Computed properties of LaAlS2 (P21/m)

This crystal was derived from LaGaSe2 (P21/m) by replacing Ga by Al, then replacing Se by S.

Structure relaxed by r2SCAN in the program VASP. Relaxed separately: the hybrid HSE06 (VASP) and PBEsol (VASP).

Computing times, on virtual CPUs of a shared Intel Xeon server
Method | k-points | One run
r2SCAN (VASP) | 5×6×3 | not given
PBEsol (VASP) | 5×6×3 | not given
SCAN (GPAW) | 5×6×3 | 33 min on 2 CPUs
HSEsol (VASP) | 3×4×2 | not given
HSE06 (VASP) | 3×4×2 | not given
One run is the wall time to compute the 8-atom cell from scratch, at fixed geometry with those k-points, plus any analysis of its bands, orbitals and charges, which differs between methods. Semilocal runs correct the energies, forces and stresses of HSEsol (VASP) and HSE06 (VASP) for a coarse k-mesh, and a single run's time leaves them out.

A machine-learned potential finds that this structure, once disturbed, distorts and gains at least 10 meV per atom. The formation energy's elemental references include the S8 molecule. The HSE06 k-mesh is coarse, which can put its gap about 0.05 eV off.

The crystal is monoclinic (P21/m). Its primitive cell in JSON:
{"lattice_angstrom": [[5.8316, 0.0, 0.0194], [0.0, 3.9791, 0.0], [-2.7735, 0.0, 7.4671]], "species": ["Al", "Al", "S", "S", "S", "S", "La", "La"], "fractional": [[0.3019, 0.75, 0.8019], [0.6981, 0.25, 0.1981], [0.699, 0.75, 0.4048], [0.301, 0.25, 0.5952], [0.7149, 0.75, 0.9389], [0.2851, 0.25, 0.0611], [0.1461, 0.75, 0.2879], [0.8539, 0.25, 0.7121]]}

At 0 K, PBEsol finds no imaginary vibration at the zone centre, though the machine-learned potential SevenNet-l3i5 finds it unstable, with imaginary vibration at the zone centre (down to 75i cm⁻¹).

Property | Method and value
Band gap (eV) | r2SCAN gives 0.99, HSE06 gives 1.36, PBEsol gives 0.61
Formation energy (eV/atom) | r2SCAN gives −1.674, HSE06 gives −1.613, PBEsol gives −1.517
Volume per atom (Å³) | r2SCAN gives 21.69, HSE06 gives 21.48, PBEsol gives 20.72
Bulk modulus (GPa) | r2SCAN gives 57, PBEsol gives 70

In r2SCAN the gap is indirect; the valence edge is mainly S p, La d and Al s; the conduction edge is mainly La d and La f.